Relaxed structures from a DFT study of interstitial Li in SiC (F-43m)

They can include metastable forms and reference structures, such as a clean host or a free molecule. Learned potentials proposed many of the starting structures, and made any amorphous part.

A periodic cell (C36LiSi36, charge +1), relaxed in r2SCAN:
73
Lattice="0 -4.3567 8.7134 8.7134 0 4.3567 -4.3567 8.7134 0" pbc="T T T"
Si -4.345 8.7 0.003
C 1.11 1.071 1.082
C -1.074 3.25 1.084
Si 2.194 -0.009 2.183
Si 0.022 2.161 2.167
Si -2.158 4.339 2.176
Si 2.186 4.335 2.176
Si 0.024 6.518 2.186
C -1.063 1.062 3.248
C 1.106 -1.104 3.263
C 3.284 1.071 3.266
C 1.101 3.246 3.265
C -1.073 5.427 3.266
C 3.267 5.419 3.275
C 1.108 7.607 3.269
Si 2.202 2.163 4.346
Si -2.158 6.527 4.348
Si 0.02 -0.019 4.352
Si 4.374 -0.017 4.355
Si 6.552 2.151 4.362
Si 0.022 4.344 4.35
Si 4.371 4.337 4.356
Si 2.188 6.519 4.362
C 3.288 -1.109 5.442
C 1.123 1.062 5.434
C 5.462 1.067 5.446
C 3.282 3.25 5.44
C -1.071 3.251 5.439
C -3.257 5.443 5.433
C 1.103 5.426 5.448
C 3.287 7.602 5.442
C 5.453 5.422 5.457
Si 0.017 -2.195 6.536
Si 2.205 -0.024 6.533
Si 6.552 -0.025 6.526
Li -2.16 2.16 6.532
Si 0.102 2.16 6.531
Si 4.367 2.158 6.523
Si 2.203 4.345 6.53
Si -2.16 4.423 6.533
Si 0.024 6.526 6.533
Si 4.369 6.521 6.542
C 1.106 -1.104 7.62
C 5.467 -1.105 7.624
C -1.07 1.069 7.624
C 3.285 1.072 7.623
C -3.253 3.253 7.624
C 1.12 3.259 7.628
C 5.452 3.255 7.607
C -1.063 5.446 7.631
C 3.285 5.427 7.622
Si 6.552 2.159 8.628
Si 2.195 -2.186 8.717
Si 6.549 -2.204 8.706
Si 0.022 -0.021 8.716
Si 4.369 -0.022 8.707
Si 2.195 2.159 8.712
Si 0.019 4.343 8.714
Si 4.372 4.342 8.709
Si -2.16 2.163 8.794
C 5.459 -3.283 9.799
C 3.284 -1.103 9.805
C 7.647 -1.12 9.791
C 1.104 1.074 9.8
C 5.459 1.069 9.799
C -1.063 3.259 9.817
C 3.269 3.261 9.795
Si 4.365 -2.203 10.888
Si 6.55 -0.1 10.891
Si 4.29 2.162 10.892
Si 2.186 4.347 10.893
C 7.642 -3.286 11.978
C 5.453 -1.125 11.988

A periodic cell (C72LiSi72, charge +1), relaxed in r2SCAN:
145
Lattice="-8.7134 -6.535 6.535 -8.7134 -6.535 -6.535 8.7134 -6.535 6.535" pbc="T T T"
Si -8.722 -8.711 -4.345
Si -6.538 -6.527 -4.345
C -5.445 -9.803 -3.265
C -7.625 -7.624 -3.265
C -5.447 -5.443 -3.265
Si -13.061 -10.88 -2.181
Si -10.892 -8.714 -2.178
Si -6.535 -8.713 -2.179
Si -8.713 -6.534 -2.177
Si -4.357 -6.534 -2.18
C -14.151 -11.963 -1.081
C -9.799 -11.979 -1.089
C -11.979 -9.8 -1.088
C -7.625 -9.803 -1.091
C -3.265 -9.804 -1.092
C -9.805 -7.623 -1.092
C -5.445 -7.624 -1.092
C -3.271 -5.448 -1.089
Si -13.067 -13.067 0.003
Si -0.008 -13.062 0.008
Si -10.892 -10.893 -0.003
Si -6.538 -10.9 -0.012
Si -2.179 -10.89 0.001
Si -8.722 -8.716 -0.012
Si -4.348 -8.711 -0.012
Si 0 -8.712 0.001
Si -6.532 -6.526 -0.012
Si -2.178 -6.534 -0.002
Si -4.357 -4.355 -0.002
Si -0.004 -4.36 0.003
Si -2.19 -2.176 0.008
C -14.151 -14.151 1.107
C -9.799 -14.159 1.091
C -11.981 -11.981 1.089
C -7.623 -11.981 1.089
C -3.268 -11.981 1.089
C 1.09 -11.981 1.089
C -9.803 -9.802 1.088
C -5.438 -9.811 1.071
C -1.086 -9.803 1.086
C -7.632 -7.615 1.071
C -3.268 -7.625 1.089
C 1.09 -7.626 1.092
C -5.447 -5.446 1.089
C -1.089 -5.446 1.089
C -3.271 -3.268 1.091
C 1.081 -3.276 1.108
C -1.089 -1.09 1.089
Si -6.535 -8.713 2.091
Si -13.062 -15.251 2.19
Si -10.892 -13.072 2.177
Si -6.538 -13.082 2.17
Si -2.179 -13.069 2.18
Si -13.073 -10.892 2.178
Si -8.721 -10.9 2.17
Si -4.353 -10.895 2.175
Si 0 -10.89 2.18
Si -10.904 -8.717 2.17
Si -2.167 -8.71 2.17
Si 2.178 -8.713 2.182
Si -4.349 -6.527 2.17
Si 0.002 -6.535 2.178
Si -2.178 -4.355 2.177
Si 2.181 -4.366 2.19
C -5.445 -16.336 3.267
C -11.979 -14.158 3.27
C -7.625 -14.162 3.267
C -3.265 -14.162 3.266
C -9.803 -11.981 3.268
C -5.437 -12 3.259
C -1.086 -11.983 3.267
C -11.983 -9.804 3.266
C -7.627 -9.806 3.263
C -3.25 -9.811 3.259
C 1.089 -9.802 3.268
C -9.821 -7.617 3.258
C -5.442 -7.62 3.264
C -1.087 -7.623 3.266
C 3.268 -7.625 3.268
C -3.267 -5.446 3.268
C 1.09 -5.449 3.27
C -1.092 -3.269 3.27
Si -8.723 -17.415 4.359
Si -10.892 -15.248 4.356
Si -6.535 -15.248 4.356
Si -8.722 -13.082 4.354
Si -4.348 -13.082 4.359
Si -6.535 -10.979 4.356
Si -10.903 -10.9 4.354
Si -2.167 -10.9 4.359
Si 2.178 -10.888 4.356
Si -8.8 -8.714 4.356
Li -6.534 -8.714 4.356
Si -4.27 -8.713 4.357
Si 0.001 -8.713 4.357
Si 4.355 -8.713 4.356
Si -2.167 -6.527 4.353
Si 2.178 -6.539 4.356
Si -6.536 -6.449 4.357
Si 0.001 -4.358 4.355
Si 4.356 -4.358 4.358
C -7.625 -16.335 5.446
C -9.805 -14.162 5.447
C -5.446 -14.162 5.446
C -3.267 -11.981 5.445
C 1.09 -11.978 5.443
C -5.443 -9.806 5.449
C -1.087 -9.804 5.447
C 3.267 -9.802 5.445
C -7.628 -7.621 5.449
C 1.089 -7.625 5.445
C 5.444 -7.623 5.447
C 3.267 -5.449 5.443
C -7.633 -11.998 5.454
C -9.82 -9.811 5.454
C -3.249 -7.616 5.455
Si -6.538 -17.415 6.543
Si -4.358 -15.25 6.535
Si -6.533 -13.082 6.543
Si -2.178 -13.072 6.536
Si -4.349 -10.9 6.543
Si 0.002 -10.892 6.535
Si -2.167 -8.717 6.543
Si 2.178 -8.714 6.531
Si 0 -6.537 6.533
Si 4.354 -6.535 6.535
Si -6.536 -8.714 6.622
C -5.446 -16.335 7.627
C -3.271 -14.159 7.621
C -5.447 -11.981 7.624
C -1.089 -11.981 7.624
C -3.268 -9.802 7.624
C 1.09 -9.8 7.621
C 3.267 -7.627 7.621
Si -4.357 -13.072 8.715
Si -0.004 -13.067 8.71
Si -2.179 -10.893 8.715
Si 2.181 -10.88 8.705
Si 0 -8.715 8.713
Si 4.356 -8.712 8.712
C -3.271 -11.979 9.802
C 1.08 -11.963 9.795
C -1.092 -9.8 9.801
Si -2.19 -13.063 10.894
C -1.09 -11.981 11.98

A periodic cell (C36LiSi36, charge +1), relaxed in HSE06:
73
Lattice="0 -4.3567 8.7134 8.7134 0 4.3567 -4.3567 8.7134 0" pbc="T T T"
Si -4.345 8.7 0.003
C 1.11 1.071 1.082
C -1.074 3.25 1.084
Si 2.194 -0.009 2.183
Si 0.022 2.161 2.167
Si -2.158 4.339 2.176
Si 2.186 4.335 2.176
Si 0.024 6.518 2.186
C -1.063 1.062 3.248
C 1.106 -1.104 3.263
C 3.284 1.071 3.266
C 1.101 3.246 3.265
C -1.073 5.427 3.266
C 3.267 5.419 3.275
C 1.108 7.607 3.269
Si 2.202 2.163 4.346
Si -2.158 6.527 4.348
Si 0.02 -0.019 4.352
Si 4.374 -0.017 4.355
Si 6.552 2.151 4.362
Si 0.022 4.344 4.35
Si 4.371 4.337 4.356
Si 2.188 6.519 4.362
C 3.288 -1.109 5.442
C 1.123 1.062 5.434
C 5.462 1.067 5.446
C 3.282 3.25 5.44
C -1.071 3.251 5.439
C -3.257 5.443 5.433
C 1.103 5.426 5.448
C 3.287 7.602 5.442
C 5.453 5.422 5.457
Si 0.017 -2.195 6.536
Si 2.205 -0.024 6.533
Si 6.552 -0.025 6.526
Li -2.16 2.16 6.532
Si 0.102 2.16 6.531
Si 4.367 2.158 6.523
Si 2.203 4.345 6.53
Si -2.16 4.423 6.533
Si 0.024 6.526 6.533
Si 4.369 6.521 6.542
C 1.106 -1.104 7.62
C 5.467 -1.105 7.624
C -1.07 1.069 7.624
C 3.285 1.072 7.623
C -3.253 3.253 7.624
C 1.12 3.259 7.628
C 5.452 3.255 7.607
C -1.063 5.446 7.631
C 3.285 5.427 7.622
Si 6.552 2.159 8.628
Si 2.195 -2.186 8.717
Si 6.549 -2.204 8.706
Si 0.022 -0.021 8.716
Si 4.369 -0.022 8.707
Si 2.195 2.159 8.712
Si 0.019 4.343 8.714
Si 4.372 4.342 8.709
Si -2.16 2.163 8.794
C 5.459 -3.283 9.799
C 3.284 -1.103 9.805
C 7.647 -1.12 9.791
C 1.104 1.074 9.8
C 5.459 1.069 9.799
C -1.063 3.259 9.817
C 3.269 3.261 9.795
Si 4.365 -2.203 10.888
Si 6.55 -0.1 10.891
Si 4.29 2.162 10.892
Si 2.186 4.347 10.893
C 7.642 -3.286 11.978
C 5.453 -1.125 11.988

A periodic cell (C36LiSi36, net moment 1 μB), relaxed in HSE06:
73
Lattice="0 -4.3567 8.7134 8.7134 0 4.3567 -4.3567 8.7134 0" pbc="T T T"
Si -4.345 8.7 0.003
C 1.11 1.071 1.082
C -1.074 3.25 1.084
Si 2.194 -0.009 2.183
Si 0.022 2.161 2.167
Si -2.158 4.339 2.176
Si 2.186 4.335 2.176
Si 0.024 6.518 2.186
C -1.063 1.062 3.248
C 1.106 -1.104 3.263
C 3.284 1.071 3.266
C 1.101 3.246 3.265
C -1.073 5.427 3.266
C 3.267 5.419 3.275
C 1.108 7.607 3.269
Si 2.202 2.163 4.346
Si -2.158 6.527 4.348
Si 0.02 -0.019 4.352
Si 4.374 -0.017 4.355
Si 6.552 2.151 4.362
Si 0.022 4.344 4.35
Si 4.371 4.337 4.356
Si 2.188 6.519 4.362
C 3.288 -1.109 5.442
C 1.123 1.062 5.434
C 5.462 1.067 5.446
C 3.282 3.25 5.44
C -1.071 3.251 5.439
C -3.257 5.443 5.433
C 1.103 5.426 5.448
C 3.287 7.602 5.442
C 5.453 5.422 5.457
Si 0.017 -2.195 6.536
Si 2.205 -0.024 6.533
Si 6.552 -0.025 6.526
Li -2.16 2.16 6.532
Si 0.102 2.16 6.531
Si 4.367 2.158 6.523
Si 2.203 4.345 6.53
Si -2.16 4.423 6.533
Si 0.024 6.526 6.533
Si 4.369 6.521 6.542
C 1.106 -1.104 7.62
C 5.467 -1.105 7.624
C -1.07 1.069 7.624
C 3.285 1.072 7.623
C -3.253 3.253 7.624
C 1.12 3.259 7.628
C 5.452 3.255 7.607
C -1.063 5.446 7.631
C 3.285 5.427 7.622
Si 6.552 2.159 8.628
Si 2.195 -2.186 8.717
Si 6.549 -2.204 8.706
Si 0.022 -0.021 8.716
Si 4.369 -0.022 8.707
Si 2.195 2.159 8.712
Si 0.019 4.343 8.714
Si 4.372 4.342 8.709
Si -2.16 2.163 8.794
C 5.459 -3.283 9.799
C 3.284 -1.103 9.805
C 7.647 -1.12 9.791
C 1.104 1.074 9.8
C 5.459 1.069 9.799
C -1.063 3.259 9.817
C 3.269 3.261 9.795
Si 4.365 -2.203 10.888
Si 6.55 -0.1 10.891
Si 4.29 2.162 10.892
Si 2.186 4.347 10.893
C 7.642 -3.286 11.978
C 5.453 -1.125 11.988

A periodic cell (C36LiSi36, charge +1), relaxed in DD-RSH-CAM:
73
Lattice="0 -4.3567 8.7134 8.7134 0 4.3567 -4.3567 8.7134 0" pbc="T T T"
Si -4.345 8.7 0.003
C 1.11 1.071 1.082
C -1.074 3.25 1.084
Si 2.194 -0.009 2.183
Si 0.022 2.161 2.167
Si -2.158 4.339 2.176
Si 2.186 4.335 2.176
Si 0.024 6.518 2.186
C -1.063 1.062 3.248
C 1.106 -1.104 3.263
C 3.284 1.071 3.266
C 1.101 3.246 3.265
C -1.073 5.427 3.266
C 3.267 5.419 3.275
C 1.108 7.607 3.269
Si 2.202 2.163 4.346
Si -2.158 6.527 4.348
Si 0.02 -0.019 4.352
Si 4.374 -0.017 4.355
Si 6.552 2.151 4.362
Si 0.022 4.344 4.35
Si 4.371 4.337 4.356
Si 2.188 6.519 4.362
C 3.288 -1.109 5.442
C 1.123 1.062 5.434
C 5.462 1.067 5.446
C 3.282 3.25 5.44
C -1.071 3.251 5.439
C -3.257 5.443 5.433
C 1.103 5.426 5.448
C 3.287 7.602 5.442
C 5.453 5.422 5.457
Si 0.017 -2.195 6.536
Si 2.205 -0.024 6.533
Si 6.552 -0.025 6.526
Li -2.16 2.16 6.532
Si 0.102 2.16 6.531
Si 4.367 2.158 6.523
Si 2.203 4.345 6.53
Si -2.16 4.423 6.533
Si 0.024 6.526 6.533
Si 4.369 6.521 6.542
C 1.106 -1.104 7.62
C 5.467 -1.105 7.624
C -1.07 1.069 7.624
C 3.285 1.072 7.623
C -3.253 3.253 7.624
C 1.12 3.259 7.628
C 5.452 3.255 7.607
C -1.063 5.446 7.631
C 3.285 5.427 7.622
Si 6.552 2.159 8.628
Si 2.195 -2.186 8.717
Si 6.549 -2.204 8.706
Si 0.022 -0.021 8.716
Si 4.369 -0.022 8.707
Si 2.195 2.159 8.712
Si 0.019 4.343 8.714
Si 4.372 4.342 8.709
Si -2.16 2.163 8.794
C 5.459 -3.283 9.799
C 3.284 -1.103 9.805
C 7.647 -1.12 9.791
C 1.104 1.074 9.8
C 5.459 1.069 9.799
C -1.063 3.259 9.817
C 3.269 3.261 9.795
Si 4.365 -2.203 10.888
Si 6.55 -0.1 10.891
Si 4.29 2.162 10.892
Si 2.186 4.347 10.893
C 7.642 -3.286 11.978
C 5.453 -1.125 11.988

A periodic cell (C36LiSi36, net moment 1 μB), relaxed in DD-RSH-CAM:
73
Lattice="0 -4.3567 8.7134 8.7134 0 4.3567 -4.3567 8.7134 0" pbc="T T T"
Si -4.345 8.7 0.003
C 1.11 1.071 1.082
C -1.074 3.25 1.084
Si 2.194 -0.009 2.183
Si 0.022 2.161 2.167
Si -2.158 4.339 2.176
Si 2.186 4.335 2.176
Si 0.024 6.518 2.186
C -1.063 1.062 3.248
C 1.106 -1.104 3.263
C 3.284 1.071 3.266
C 1.101 3.246 3.265
C -1.073 5.427 3.266
C 3.267 5.419 3.275
C 1.108 7.607 3.269
Si 2.202 2.163 4.346
Si -2.158 6.527 4.348
Si 0.02 -0.019 4.352
Si 4.374 -0.017 4.355
Si 6.552 2.151 4.362
Si 0.022 4.344 4.35
Si 4.371 4.337 4.356
Si 2.188 6.519 4.362
C 3.288 -1.109 5.442
C 1.123 1.062 5.434
C 5.462 1.067 5.446
C 3.282 3.25 5.44
C -1.071 3.251 5.439
C -3.257 5.443 5.433
C 1.103 5.426 5.448
C 3.287 7.602 5.442
C 5.453 5.422 5.457
Si 0.017 -2.195 6.536
Si 2.205 -0.024 6.533
Si 6.552 -0.025 6.526
Li -2.16 2.16 6.532
Si 0.102 2.16 6.531
Si 4.367 2.158 6.523
Si 2.203 4.345 6.53
Si -2.16 4.423 6.533
Si 0.024 6.526 6.533
Si 4.369 6.521 6.542
C 1.106 -1.104 7.62
C 5.467 -1.105 7.624
C -1.07 1.069 7.624
C 3.285 1.072 7.623
C -3.253 3.253 7.624
C 1.12 3.259 7.628
C 5.452 3.255 7.607
C -1.063 5.446 7.631
C 3.285 5.427 7.622
Si 6.552 2.159 8.628
Si 2.195 -2.186 8.717
Si 6.549 -2.204 8.706
Si 0.022 -0.021 8.716
Si 4.369 -0.022 8.707
Si 2.195 2.159 8.712
Si 0.019 4.343 8.714
Si 4.372 4.342 8.709
Si -2.16 2.163 8.794
C 5.459 -3.283 9.799
C 3.284 -1.103 9.805
C 7.647 -1.12 9.791
C 1.104 1.074 9.8
C 5.459 1.069 9.799
C -1.063 3.259 9.817
C 3.269 3.261 9.795
Si 4.365 -2.203 10.888
Si 6.55 -0.1 10.891
Si 4.29 2.162 10.892
Si 2.186 4.347 10.893
C 7.642 -3.286 11.978
C 5.453 -1.125 11.988
